Crystal record: Cs4Cu2PSb (Amm2)

This crystal was built from K4Cu2PSb (Amm2) by replacing K by Cs.

Method
Structure relaxed by PBEsol in the program VASP. Also run on that structure: G0W0@r2SCAN (VASP). Relaxed separately: the machine-learned potential PET-OMat-S.

Computing times, on virtual CPUs of a shared AMD EPYC server
Method | k-points | One run
PBEsol (VASP) | 5×5×5 | not given
r2SCAN (VASP) | 5×5×5 | not given
TASK (GPAW) | 5×5×5 | 4.1 min on 4 CPUs
DSH (VASP) | 3×3×3 | not given
HSE06 (VASP) | 3×3×3 | not given
G0W0@r2SCAN (VASP) | 3×3×3 | not given
evGW@r2SCAN (VASP) | 2×2×2 | not given
PET-OMat-S | n/a | under 1 s on 1 CPU
One run is the wall time to compute the 8-atom cell from scratch, at fixed geometry with those k-points, plus any analysis of its bands, orbitals and charges, which differs between methods. One run of DSH (VASP) leaves out the run for its permittivity. Semilocal runs correct the energies, forces and stresses of HSE06 (VASP) for a coarse k-mesh, and a single run's time leaves them out.

The G0W0@r2SCAN k-mesh misses a band edge, which was reached by a step of 0.29 eV along the PBEsol bands. Spin-orbit coupling is left out of the properties listed below, though the crystal holds Sb. The formation energy's elemental references include orthorhombic P.

Structure
The crystal is orthorhombic, Amm2 (No. 38), with a = 6.524 Å, b = 11.305 Å, c = 7.542 Å. Its sites are P 2b (1/2, 0, 0.905); Cs 4d (0, 0.3397, 0.482), 4e (1/2, 0.1698, 0.310); Cu 4c (0.295, 0, 0.675); Sb 2a (0, 0, 0.459).

Stability
At 0 K, PBEsol finds no imaginary vibration at the zone centre.

Properties
Band gap (eV): PBEsol gives 0.99, G0W0@r2SCAN gives 1.79
Formation energy (eV/atom): PBEsol gives −0.307, PET-OMat-S gives −0.311
Volume per atom (Å³): PBEsol gives 34.76, PET-OMat-S gives 37.58
Bulk modulus (GPa): PBEsol gives 18, PET-OMat-S gives 15
Harmonic-mean electron mass (m_e): PBEsol gives 0.454
Harmonic-mean hole mass (m_e): PBEsol gives 1.01

In PBEsol the gap is indirect; the valence edge is mainly Cu d and Sb p; the conduction edge is mainly Cs d and Cu p. evGW@r2SCAN tends to overestimate gaps. The self-consistent evGW@r2SCAN in the program VASP gives a band gap of 2.06 eV.